Relaxed structures: SnS

In SnS, every S atom was replaced by O, Se or Te. Each began in the structure of SnS, and the atoms and the lattice relaxed within its symmetry.

SnTe (Pnma), relaxed in rev-vdW-DF2 (VASP):
{"group": "Pnma", "cell": {"a": 12.29, "b": 4.489, "c": 4.655}, "sites": [["Sn", "4c", 0.1201, 0.25, 0.0828], ["Te", "4c", 0.1389, 0.75, 0.5206]]}

SnSe (Pnma), held on the lattice of SnS, relaxed in rev-vdW-DF2 (VASP):
{"group": "Pnma", "cell": {"a": 11.354, "b": 4.026, "c": 4.309}, "sites": [["Se", "4c", 0.1416, 0.75, 0.523], ["Sn", "4c", 0.1171, 0.25, 0.0744]]}
